Rb2CdI3Cl (Immm)

Rb2CdI3Cl was modelled from Rb2CdCl4 (I4/mmm) by replacing 75% of the Cl by I in an ordered pattern.

How was it computed?
GPAW relaxed the cell in PBEsol, with GPAW's PBE PAW data sets, plane waves to 550 eV, Gaussian smearing of 0.02 eV. That geometry also served for the hybrid B3LYP (VASP). A copy was also relaxed with the machine-learned potential PET-MAD-S 1.6.

Computing times, on virtual CPUs of a shared server
Method | k-points | One run
PBEsol (GPAW) | 5×5×5 | 7.3 min on 2 CPUs
B3LYP (VASP) | 3×3×3 | not given
PET-MAD-S 1.6 | n/a | under 1 s on 1 CPU
One run is the wall time to compute the 7-atom cell from scratch, at fixed geometry with those k-points, plus any analysis of its bands, orbitals and charges, which differs between methods.

A machine-learned potential finds that this structure, once disturbed, distorts and gains at least 6 meV per atom. The B3LYP k-mesh misses a band edge, which was reached by a step of 0.20 eV along the PBEsol bands. Spin-orbit coupling is left out of the properties listed below, though the crystal holds I. The formation energy's elemental references include the I2 molecule.

Where are the atoms?
The crystal is orthorhombic, Immm (No. 71), with a = 5.271 Å, b = 5.817 Å, c = 18.148 Å. Its sites are Cl 2b (1/2, 0, 0); I 2d (0, 1/2, 0), 4i (0, 0, 0.1617); Rb 4i (0, 0, 0.3624); Cd 2a (0, 0, 0).

What does the calculation predict?
Property | PBEsol | B3LYP | PET-MAD-S 1.6
Band gap (eV) | 1.89 | 3.24 | n/a
Formation energy (eV/atom) | −1.358 | n/a | −1.544
Volume per atom (Å³) | 39.74 | n/a | 40.97
Bulk modulus (GPa) | n/a | n/a | 16

In PBEsol the gap is indirect; the valence edge is mainly I p; the conduction edge is mainly Cd s and I p. Local-orbital PBE in the program CP2K disagrees on the volume per atom, giving 43.85 Å³.

What is known of its stability?
At 0 K, PET-MAD-S 1.6 finds it unstable, with imaginary vibration in a supercell of 28 atoms (down to 30i cm⁻¹).